Relaxed structures: Mg2Zn2SeTe3

In Mg2Zn2SeTe3, one Se atom in 4 was replaced by Cl, As or Bi. All runs used one cell of 32 atoms, in which the atoms and the lattice relaxed.

Mg2Zn2SeTe3 (Pm), relaxed in r2SCAN:
{"group": "Pm", "cell": {"a": 7.525, "b": 4.355, "c": 7.609, "beta": 109.13}, "sites": [["Mg", "1a", 0.2514, 0, 0.7527], ["Mg", "1b", 0.7399, 0.5, 0.7253], ["Se", "1b", 0.6209, 0.5, 0.362], ["Te", "1a", 0.1231, 0, 0.3689], ["Te", "1a", 0.6329, 0, 0.888], ["Te", "1b", 0.1254, 0.5, 0.8901], ["Zn", "1a", 0.7423, 0, 0.2562], ["Zn", "1b", 0.2641, 0.5, 0.2568]]}

Mg2Zn2SeTe3 (Pm), relaxed in r2SCAN+D3(BJ):
{"group": "Pm", "cell": {"a": 7.476, "b": 4.326, "c": 7.567, "beta": 109.1}, "sites": [["Mg", "1a", 0.2515, 0, 0.7526], ["Mg", "1b", 0.7396, 0.5, 0.7244], ["Se", "1b", 0.621, 0.5, 0.3616], ["Te", "1a", 0.123, 0, 0.3691], ["Te", "1a", 0.6334, 0, 0.8882], ["Te", "1b", 0.1252, 0.5, 0.8904], ["Zn", "1a", 0.7422, 0, 0.2566], ["Zn", "1b", 0.2642, 0.5, 0.2571]]}

Cl substituting for Se in Mg2Zn2SeTe3 (Pm), 1 in 4, relaxed in r2SCAN:
32
Lattice="5.0759 0 7.1132 -7.6462 8.8992 0.022 -7.6462 -8.8992 0.022" pbc="T T T"
Zn -2.307 -3.826 1.71
Zn -9.953 -0.624 1.732
Zn -6.548 -6.674 1.838
Zn -6.252 -2.245 1.863
Zn -2.64 0.093 1.867
Zn -6.256 2.225 1.851
Zn -2.64 4.357 1.867
Zn -6.252 6.695 1.863
Te -7.676 -4.419 2.632
Se -3.808 -2.096 2.586
Te -0.03 -0.031 2.61
Se -3.838 2.225 2.612
Se -3.808 6.546 2.586
Te -7.569 -0.021 2.664
Te -7.569 4.471 2.664
Cl -4.221 -6.674 2.778
Mg -3.952 -6.674 5.168
Mg -3.861 -2.221 5.192
Mg -3.824 2.225 5.223
Mg -3.861 6.671 5.192
Mg -0.057 -4.431 5.415
Mg -7.704 -0.018 5.437
Mg -0.009 -0.001 5.375
Mg -0.009 4.451 5.375
Te -1.374 -6.674 6.295
Te -5.088 -4.439 6.324
Te -1.335 -2.203 6.331
Te -5.104 0.002 6.323
Te 2.558 -0.011 6.302
Te -1.299 2.225 6.326
Te -5.104 4.447 6.323
Te -1.335 6.653 6.331

Cl substituting for Se in Mg2Zn2SeTe3 (Pm), 1 in 4, relaxed in PBEsol:
32
Lattice="5.0366 0 7.0885 -7.588 8.8376 0.0226 -7.588 -8.8376 0.0226" pbc="T T T"
Zn -2.275 -3.795 1.703
Zn -9.863 -0.624 1.726
Zn -6.485 -6.628 1.845
Zn -6.21 2.209 1.848
Zn -6.206 -2.232 1.863
Zn -2.616 0.092 1.859
Zn -2.616 4.326 1.859
Zn -6.206 6.65 1.863
Te -7.619 -4.386 2.621
Se -3.778 -2.073 2.56
Te -0.031 -0.033 2.598
Se -3.806 2.209 2.584
Se -3.778 6.492 2.56
Cl -4.193 -6.628 2.734
Te -7.498 -0.02 2.66
Te -7.498 4.439 2.66
Mg -3.934 -6.628 5.127
Mg -3.842 -2.2 5.162
Mg -3.792 2.209 5.189
Mg -3.842 6.619 5.162
Mg -0.068 -4.4 5.404
Mg -7.656 -0.019 5.427
Mg -0.007 -0.004 5.355
Mg -0.007 4.423 5.355
Te -1.384 -6.628 6.291
Te -5.041 -4.408 6.316
Te -1.339 -2.183 6.328
Te -5.066 0.01 6.312
Te 2.547 -0.011 6.293
Te -1.291 2.209 6.319
Te -5.066 4.409 6.312
Te -1.339 6.602 6.328

Cl substituting for Se in Mg2Zn2SeTe3 (Pm), 1 in 4, relaxed in r2SCAN+D3(BJ):
32
Lattice="5.0455 0 7.0775 -7.588 8.8307 0.0131 -7.588 -8.8307 0.0131" pbc="T T T"
Zn -2.319 -3.848 1.725
Zn -9.907 -0.567 1.738
Zn -6.477 -6.623 1.812
Zn -6.207 2.208 1.835
Zn -6.207 -2.22 1.85
Zn -2.615 0.088 1.85
Zn -2.615 4.327 1.85
Zn -6.207 6.635 1.85
Te -7.609 -4.385 2.609
Se -3.781 -2.081 2.567
Te -7.516 -0.011 2.647
Te -0.021 -0.03 2.596
Se -3.804 2.208 2.585
Te -7.516 4.426 2.647
Se -3.781 6.496 2.567
Cl -4.129 -6.623 2.708
Mg -3.902 -6.623 5.099
Mg -3.832 -2.195 5.158
Mg -3.791 2.208 5.179
Mg -3.832 6.61 5.158
Mg 0.003 0 5.343
Mg 0.003 4.415 5.343
Mg -0.051 -4.393 5.388
Mg -7.639 -0.023 5.401
Te -1.359 -6.623 6.252
Te -5.032 -4.411 6.276
Te -1.323 -2.18 6.297
Te -5.062 0.013 6.292
Te 2.556 -0.004 6.263
Te -1.286 2.208 6.289
Te -5.062 4.403 6.292
Te -1.323 6.595 6.297

As substituting for Se in Mg2Zn2SeTe3 (Pm), 1 in 4, relaxed in r2SCAN:
32
Lattice="4.9707 0 7.1324 -7.542 8.6942 0.0593 -7.542 -8.6942 0.0593" pbc="T T T"
Zn -2.646 -4.464 1.878
Zn -6.189 -2.174 1.895
Zn -2.635 -0.023 1.881
Zn -10.188 0.117 1.937
Zn -6.201 2.174 1.897
Zn -2.635 4.37 1.881
Zn -6.189 6.521 1.895
Zn -6.149 -6.521 1.988
Se -3.777 -2.185 2.612
Te -0.027 -0.004 2.627
Se -3.78 2.174 2.622
Te -7.57 -4.344 2.686
Se -11.319 -2.162 2.671
Te -7.545 -0.005 2.679
As -11.308 2.174 2.679
Te -7.545 4.352 2.679
Mg -3.833 -2.184 5.206
Mg -3.843 2.174 5.226
Mg -3.833 6.531 5.206
Mg -3.877 -6.521 5.254
Mg -7.573 0.011 5.44
Mg -0.051 -0.01 5.386
Mg -7.573 4.337 5.44
Mg -0.051 4.357 5.386
Te -1.337 -6.521 6.422
Te -5.059 -4.334 6.427
Te -1.339 -2.188 6.386
Te -5.033 -0.013 6.399
Te 2.483 -0.013 6.367
Te -1.336 2.174 6.386
Te -5.033 4.36 6.399
Te -1.339 6.535 6.386

As substituting for Se in Mg2Zn2SeTe3 (Pm), 1 in 4, relaxed in PBEsol:
32
Lattice="4.9541 0 7.1674 -7.4886 8.559 0.04 -7.4886 -8.559 0.04" pbc="T T T"
Zn -2.625 -4.387 1.88
Zn -6.14 -2.148 1.886
Zn -2.602 -0.022 1.883
Zn -10.113 0.108 1.92
Zn -6.153 2.14 1.888
Zn -2.602 4.301 1.883
Zn -6.14 6.428 1.886
Zn -6.07 -6.419 1.957
Se -3.744 -2.16 2.594
Se -11.233 -2.12 2.634
Te -0.027 0.005 2.634
Se -3.749 2.14 2.607
Te -7.515 -4.284 2.674
Te -7.494 -0.01 2.662
As -11.227 2.14 2.673
Te -7.494 4.289 2.662
Mg -3.809 -6.419 5.225
Mg -3.79 -2.159 5.188
Mg -3.803 2.14 5.21
Mg -3.79 6.439 5.188
Mg -7.513 -4.268 5.427
Mg -7.494 0.025 5.419
Mg -0.024 -0.011 5.387
Mg -7.494 4.255 5.419
Te -1.33 -2.161 6.428
Te -4.981 -0.019 6.431
Te 2.48 -0.007 6.424
Te -1.328 2.14 6.429
Te -4.981 4.298 6.431
Te -1.33 6.441 6.428
Te -1.336 -6.419 6.472
Te -5.009 -4.273 6.464

As substituting for Se in Mg2Zn2SeTe3 (Pm), 1 in 4, relaxed in r2SCAN+D3(BJ):
32
Lattice="4.9344 0 7.0908 -7.493 8.6362 0.0632 -7.493 -8.6362 0.0632" pbc="T T T"
Zn -2.629 -4.426 1.872
Zn -6.15 -2.162 1.889
Zn -2.618 -0.02 1.875
Zn -10.122 0.107 1.936
Zn -6.163 2.159 1.891
Zn -2.618 4.339 1.875
Zn -6.15 6.48 1.889
Zn -6.11 -6.477 1.985
Se -3.749 -2.173 2.595
Te -0.029 -0.002 2.614
Se -3.755 2.159 2.607
Te -7.522 -4.316 2.677
Se -11.242 -2.145 2.658
Te -7.498 -0.007 2.67
As -11.231 2.159 2.667
Te -7.498 4.325 2.67
Mg -3.857 -6.477 5.218
Mg -3.813 -2.171 5.173
Mg -3.825 2.159 5.195
Mg -3.813 6.49 5.173
Mg -7.528 0.012 5.415
Mg -0.054 -0.01 5.356
Mg -7.528 4.306 5.415
Mg -0.054 4.328 5.356
Te 2.466 -0.012 6.333
Te -1.335 -6.477 6.394
Te -5.027 -4.306 6.397
Te -1.337 -2.175 6.353
Te -5 -0.016 6.369
Te -1.334 2.159 6.354
Te -5 4.334 6.369
Te -1.337 6.493 6.353

Bi substituting for Se in Mg2Zn2SeTe3 (Pm), 1 in 4, relaxed in r2SCAN:
32
Lattice="4.9835 0 7.154 -7.5808 8.791 0.0734 -7.5808 -8.791 0.0734" pbc="T T T"
Zn -2.565 -4.282 1.814
Zn -6.224 -2.212 1.893
Zn -10.146 -0.114 1.887
Zn -2.689 -0.006 1.923
Zn -6.241 2.198 1.897
Zn -2.689 4.401 1.923
Zn -6.224 6.607 1.893
Zn -6.425 -6.593 1.961
Se -3.803 -2.174 2.633
Te -7.653 -4.363 2.725
Se -11.383 -2.221 2.706
Te -7.544 -0.027 2.692
Te -0.072 -0.033 2.652
Bi -11.32 2.198 2.707
Se -3.818 2.198 2.656
Te -7.544 4.422 2.692
Mg -3.848 -2.24 5.234
Mg -3.848 6.635 5.234
Mg -3.866 2.198 5.273
Mg -0.077 -0.008 5.423
Mg -0.077 4.404 5.423
Mg -3.923 -6.593 5.547
Mg -7.611 -0.015 5.461
Mg -7.611 4.41 5.461
Te -1.293 -6.593 6.438
Te -1.348 -2.222 6.404
Te -5.047 -0.042 6.374
Te 2.455 -0.05 6.433
Te -1.345 2.198 6.407
Te -5.047 4.437 6.374
Te -1.348 6.618 6.404
Te -5.125 -4.346 6.507

Bi substituting for Se in Mg2Zn2SeTe3 (Pm), 1 in 4, relaxed in PBEsol:
32
Lattice="4.9372 0 7.1247 -7.5233 8.7186 0.0822 -7.5233 -8.7186 0.0822" pbc="T T T"
Zn -2.537 -4.242 1.81
Zn -6.179 -2.198 1.897
Zn -10.06 -0.117 1.892
Zn -2.674 -0.003 1.926
Zn -6.199 2.18 1.902
Zn -2.674 4.362 1.926
Zn -6.179 6.557 1.897
Zn -6.379 -6.539 1.984
Se -3.773 -2.162 2.607
Te -0.081 -0.037 2.638
Se -3.792 2.18 2.638
Te -7.604 -4.323 2.72
Se -11.297 -2.197 2.69
Te -7.485 -0.029 2.688
Bi -11.237 2.18 2.694
Te -7.485 4.388 2.688
Mg -3.829 -2.23 5.2
Mg -3.85 2.18 5.249
Mg -3.829 6.589 5.2
Mg -0.081 -0.008 5.4
Mg -0.081 4.367 5.4
Mg -3.903 -6.539 5.509
Mg -7.563 -0.011 5.451
Mg -7.563 4.37 5.451
Te -1.293 -6.539 6.449
Te -1.353 -2.203 6.4
Te 2.434 -0.052 6.428
Te -5.008 -0.048 6.373
Te -1.35 2.18 6.403
Te -5.008 4.407 6.373
Te -1.353 6.562 6.4
Te -5.089 -4.307 6.51

Bi substituting for Se in Mg2Zn2SeTe3 (Pm), 1 in 4, relaxed in r2SCAN+D3(BJ):
32
Lattice="4.9442 0 7.109 -7.5302 8.7344 0.0793 -7.5302 -8.7344 0.0793" pbc="T T T"
Zn -2.55 -4.249 1.805
Zn -6.184 -2.2 1.889
Zn -10.08 -0.118 1.885
Zn -2.674 -0.002 1.92
Zn -6.204 2.184 1.893
Zn -2.674 4.369 1.92
Zn -6.184 6.567 1.889
Zn -6.383 -6.551 1.958
Se -3.778 -2.16 2.618
Te -0.074 -0.034 2.638
Se -3.794 2.184 2.643
Te -7.604 -4.333 2.717
Se -11.308 -2.208 2.697
Te -7.495 -0.027 2.683
Bi -11.241 2.184 2.699
Te -7.495 4.394 2.683
Mg -3.829 -2.229 5.201
Mg -3.847 2.184 5.243
Mg -3.829 6.597 5.201
Mg -7.566 -0.014 5.435
Mg -0.08 -0.009 5.391
Mg -7.566 4.381 5.435
Mg -0.08 4.376 5.391
Mg -3.905 -6.551 5.511
Te -5.015 -0.043 6.342
Te -5.015 4.41 6.342
Te -1.29 -6.551 6.405
Te -1.346 -2.208 6.37
Te 2.437 -0.05 6.399
Te -1.342 2.184 6.372
Te -1.346 6.575 6.37
Te -5.094 -4.317 6.478
